Relaxed structures: CaTiCl5

A uniaxial stress strained CaTiCl5 along [001]. Positive strain is tensile. Indices refer to the conventional cell of the ordered crystal (C2/c). The atoms and the rest of the lattice relaxed, so that the only stress is the imposed one.

CaTiCl5 (C2/c), -0.75% uniaxial strain along [001], spin-polarized, relaxed in PBEsol (GPAW):
{"group": "C2/c", "cell": {"a": 10.903, "b": 7.809, "c": 9.183, "beta": 113.72}, "sites": [["Ca", "4e", 0, 0.4496, 0.75], ["Cl", "4e", 0, 0.0908, 0.75], ["Cl", "8f", 0.0451, 0.302, 0.4791], ["Cl", "8f", 0.2289, 0.0602, 0.1258], ["Ti", "4a", 0, 0, 0]]}

CaTiCl5 (C2/c), +0.75% uniaxial strain along [001], spin-polarized, relaxed in PBEsol (GPAW):
{"group": "C2/c", "cell": {"a": 10.934, "b": 7.754, "c": 9.322, "beta": 114.19}, "sites": [["Ca", "4e", 0, 0.4494, 0.75], ["Cl", "4e", 0, 0.0871, 0.75], ["Cl", "8f", 0.0454, 0.3032, 0.481], ["Cl", "8f", 0.2291, 0.061, 0.1254], ["Ti", "4a", 0, 0, 0]]}

CaTiCl5 (C2/c), +1.5% uniaxial strain along [001], spin-polarized, relaxed in PBEsol (GPAW):
{"group": "C2/c", "cell": {"a": 10.948, "b": 7.728, "c": 9.391, "beta": 114.42}, "sites": [["Ca", "4e", 0, 0.4495, 0.75], ["Cl", "4e", 0, 0.0855, 0.75], ["Cl", "8f", 0.0457, 0.3037, 0.4819], ["Cl", "8f", 0.2292, 0.0615, 0.1253], ["Ti", "4a", 0, 0, 0]]}

CaTiCl5 (C2/c), +1.5% uniaxial strain along [001], other dimensions held, spin-polarized, relaxed in PBEsol (GPAW):
{"group": "C2/c", "cell": {"a": 10.946, "b": 7.781, "c": 9.391, "beta": 114.28}, "sites": [["Ca", "4e", 0, 0.4491, 0.75], ["Cl", "4e", 0, 0.0862, 0.75], ["Cl", "8f", 0.0421, 0.3033, 0.4804], ["Cl", "8f", 0.2296, 0.0571, 0.1244], ["Ti", "4a", 0, 0, 0]]}
